Relaxed structures: NaLiTiF6

In NaLiTiF6, every Ti atom was replaced by Sn or Hf. Each began in the structure of NaLiTiF6, and the atoms and the lattice relaxed within its symmetry.

NaLiHfF6 (P312), relaxed in PBEsol:
{"group": "P312", "cell": {"a": 5.23, "c": 4.729}, "sites": [["F", "6l", 0.3244, 0.0261, 0.2523], ["Hf", "1b", 0, 0, 0.5], ["Li", "1e", "2/3", "1/3", 0], ["Na", "1c", "1/3", "2/3", 0]]}

NaLiSnF6 (P312), held on the lattice of NaLiTiF6, relaxed in r2SCAN:
{"group": "P312", "cell": {"a": 5.098, "c": 4.549}, "sites": [["F", "6l", 0.3284, 0.0239, 0.2525], ["Li", "1e", "2/3", "1/3", 0], ["Na", "1c", "1/3", "2/3", 0], ["Sn", "1b", 0, 0, 0.5]]}

NaLiSnF6 (P312), held on the lattice of NaLiTiF6, relaxed in PBEsol:
{"group": "P312", "cell": {"a": 5.137, "c": 4.553}, "sites": [["F", "6l", 0.3278, 0.0244, 0.2524], ["Li", "1e", "2/3", "1/3", 0], ["Na", "1c", "1/3", "2/3", 0], ["Sn", "1b", 0, 0, 0.5]]}
